Relaxed structures: Ga2AlAs3

In Ga2AlAs3, one Ga atom in 10 was replaced by Zn or Sn. All runs used one cell of 30 atoms, in which the atoms and the lattice relaxed.

Ga2AlAs3 (Cm), relaxed in PBE (GPAW):
{"group": "Cm", "cell": {"a": 7.047, "b": 12.213, "c": 4.071, "beta": 125.26}, "sites": [["Al", "2a", 0.4994, 0.5, 0.9995], ["As", "2a", 0.2525, 0.5, 0.2526], ["As", "4b", 0.2489, 0.1659, 0.2488], ["Ga", "4b", 0.0002, 0.3334, 0.0002]]}

Zn substituting for Ga in Ga2AlAs3 (Cm), 1 in 10, relaxed in PBE (GPAW):
30
Lattice="6.0987 -6.1124 2.8912 -6.0988 -6.1121 -2.8906 8.1052 0.0003 -5.7254" pbc="T T T"
As 4.021 -6.104 -7.185
Ga 4.068 -8.135 -5.731
Ga 8.081 -8.139 -5.724
Ga 4.034 -4.074 -5.721
Al 8.083 -0.007 -5.718
As 6.068 -12.205 -4.289
As 6.067 -8.162 -4.265
As 2.013 -8.14 -4.296
As 10.117 -8.147 -4.275
As 1.987 -4.086 -4.307
As 6.08 -4.084 -4.284
As 10.137 -4.081 -4.263
Ga 2.038 -10.187 -2.857
Zn 6.096 -10.189 -2.87
Al -2.042 -6.089 -2.88
Al 2.046 -6.097 -2.875
Al 6.092 -6.126 -2.873
Ga 2.048 -2.058 -2.885
Ga 6.092 -2.022 -2.885
Al 10.165 -6.122 -2.835
As -0.002 -6.107 -1.456
As -0.018 -10.194 -1.423
As 4.07 -10.197 -1.433
As 4.063 -6.124 -1.428
As 8.114 -6.114 -1.422
As -0.002 -2.031 -1.438
As 4.064 -2.019 -1.411
Ga 4.057 -8.177 0.003
Ga 0.01 -4.073 -0.007
Ga 4.062 -4.074 0.003

Sn substituting for Ga in Ga2AlAs3 (Cm), 1 in 10, relaxed in PBE (GPAW):
30
Lattice="6.171 -6.157 2.9121 -6.1717 -6.1528 -2.9019 8.2189 0.0052 -5.7935" pbc="T T T"
As 4.088 -6.148 -7.266
Ga 4.068 -8.193 -5.814
Ga 4.157 -4.097 -5.815
Ga 8.237 -4.1 -5.778
As 6.16 -0.124 -4.453
As 6.162 -8.07 -4.422
As 2.046 -8.194 -4.331
As 10.258 -8.186 -4.327
As 2.194 -4.113 -4.258
As 6.182 -4.118 -4.338
As 10.282 -4.11 -4.33
Ga 1.997 -10.256 -2.898
Sn 6.17 -10.257 -2.881
Al -2.062 -6.175 -2.863
Al 2.072 -6.176 -2.867
Al 10.242 -6.151 -2.904
Al 6.165 -6.123 -2.871
Ga 6.165 -2.086 -2.879
Ga 2.072 -2.021 -2.868
As 0.009 -6.135 -1.472
As -0.034 -10.271 -1.44
As 4.116 -6.161 -1.448
As 8.218 -6.153 -1.45
As 0.009 -2.057 -1.444
As 4.121 -2.032 -1.426
As 3.978 -10.267 -1.345
Ga 0.027 -8.194 -0.035
Ga 4.101 -4.102 0.002
Ga 4.108 -8.174 0.05
Al 6.193 -6.165 2.876
